Relaxed structures: TiAl3

The amount of Mg in TiAl3 was varied, by putting it in place of one Ti atom in cells of 36 and 20 atoms. In each cell the atoms and the lattice relaxed.

Mg substituting for Ti in TiAl3 (I4/mmm), 11.1% Mg, relaxed in r2SCAN:
{"group": "I4/mmm", "cell": {"a": 11.551, "c": 8.529}, "sites": [["Al", "2b", 0, 0, 0.5], ["Al", "4d", 0, 0.5, 0.25], ["Al", "8h", 0.1701, 0.1701, 0], ["Al", "8j", 0, 0.3348, 0.5], ["Al", "16k", 0.1668, 0.3332, 0.25], ["Al", "16n", 0, 0.1708, 0.252], ["Mg", "2a", 0, 0, 0], ["Ti", "8h", 0.1643, 0.1643, 0.5], ["Ti", "8i", 0, 0.3326, 0]]}

Mg substituting for Ti in TiAl3 (I4/mmm), 11.1% Mg, relaxed in PBEsol:
{"group": "I4/mmm", "cell": {"a": 11.532, "c": 8.521}, "sites": [["Al", "2b", 0, 0, 0.5], ["Al", "4d", 0, 0.5, 0.25], ["Al", "8h", 0.1703, 0.1703, 0], ["Al", "8j", 0, 0.3348, 0.5], ["Al", "16k", 0.1667, 0.3333, 0.25], ["Al", "16n", 0, 0.1708, 0.2523], ["Mg", "2a", 0, 0, 0], ["Ti", "8h", 0.1642, 0.1642, 0.5], ["Ti", "8i", 0, 0.3328, 0]]}

Mg substituting for Ti in TiAl3 (I4/mmm), 11.1% Mg, relaxed in r2SCAN+rVV10:
{"group": "I4/mmm", "cell": {"a": 11.533, "c": 8.518}, "sites": [["Al", "2b", 0, 0, 0.5], ["Al", "4d", 0, 0.5, 0.25], ["Al", "8h", 0.17, 0.17, 0], ["Al", "8j", 0, 0.3349, 0.5], ["Al", "16k", 0.1668, 0.3332, 0.25], ["Al", "16n", 0, 0.1708, 0.252], ["Mg", "2a", 0, 0, 0], ["Ti", "8h", 0.1643, 0.1643, 0.5], ["Ti", "8i", 0, 0.3326, 0]]}

Mg substituting for Ti in TiAl3 (I4/mmm), 11.1% Mg, relaxed in HSE06:
{"group": "I4/mmm", "cell": {"a": 11.541, "c": 8.561}, "sites": [["Al", "2b", 0, 0, 0.5], ["Al", "4d", 0, 0.5, 0.25], ["Al", "8h", 0.1706, 0.1706, 0], ["Al", "8j", 0, 0.3354, 0.5], ["Al", "16k", 0.1667, 0.3333, 0.25], ["Al", "16n", 0, 0.1716, 0.2522], ["Mg", "2a", 0, 0, 0], ["Ti", "8h", 0.1639, 0.1639, 0.5], ["Ti", "8i", 0, 0.3317, 0]]}

Mg substituting for Ti in TiAl3 (I4/mmm), 20% Mg, relaxed in r2SCAN:
{"group": "I4/m", "cell": {"a": 8.664, "c": 8.489}, "sites": [["Al", "2b", 0, 0, 0.5], ["Al", "4d", 0, 0.5, 0.25], ["Al", "8h", 0.0995, 0.6934, 0], ["Al", "16i", 0.1008, 0.2048, 0.2533], ["Mg", "2a", 0, 0, 0], ["Ti", "8h", 0.1015, 0.7029, 0.5]]}

Mg substituting for Ti in TiAl3 (I4/mmm), 20% Mg, relaxed in PBEsol:
{"group": "I4/m", "cell": {"a": 8.654, "c": 8.482}, "sites": [["Al", "2b", 0, 0, 0.5], ["Al", "4d", 0, 0.5, 0.25], ["Al", "8h", 0.0994, 0.693, 0], ["Al", "16i", 0.1009, 0.2049, 0.2535], ["Mg", "2a", 0, 0, 0], ["Ti", "8h", 0.1014, 0.7033, 0.5]]}

Mg substituting for Ti in TiAl3 (I4/mmm), 20% Mg, relaxed in r2SCAN+rVV10:
{"group": "I4/m", "cell": {"a": 8.651, "c": 8.478}, "sites": [["Al", "2b", 0, 0, 0.5], ["Al", "4d", 0, 0.5, 0.25], ["Al", "8h", 0.0995, 0.6935, 0], ["Al", "16i", 0.1009, 0.2047, 0.2532], ["Mg", "2a", 0, 0, 0], ["Ti", "8h", 0.1014, 0.7029, 0.5]]}

Mg substituting for Ti in TiAl3 (I4/mmm), 20% Mg, relaxed in HSE06:
{"group": "I4/m", "cell": {"a": 8.659, "c": 8.529}, "sites": [["Al", "2b", 0, 0, 0.5], ["Al", "4d", 0, 0.5, 0.25], ["Al", "8h", 0.0995, 0.6921, 0], ["Al", "16i", 0.1007, 0.2053, 0.2541], ["Mg", "2a", 0, 0, 0], ["Ti", "8h", 0.1025, 0.7025, 0.5]]}
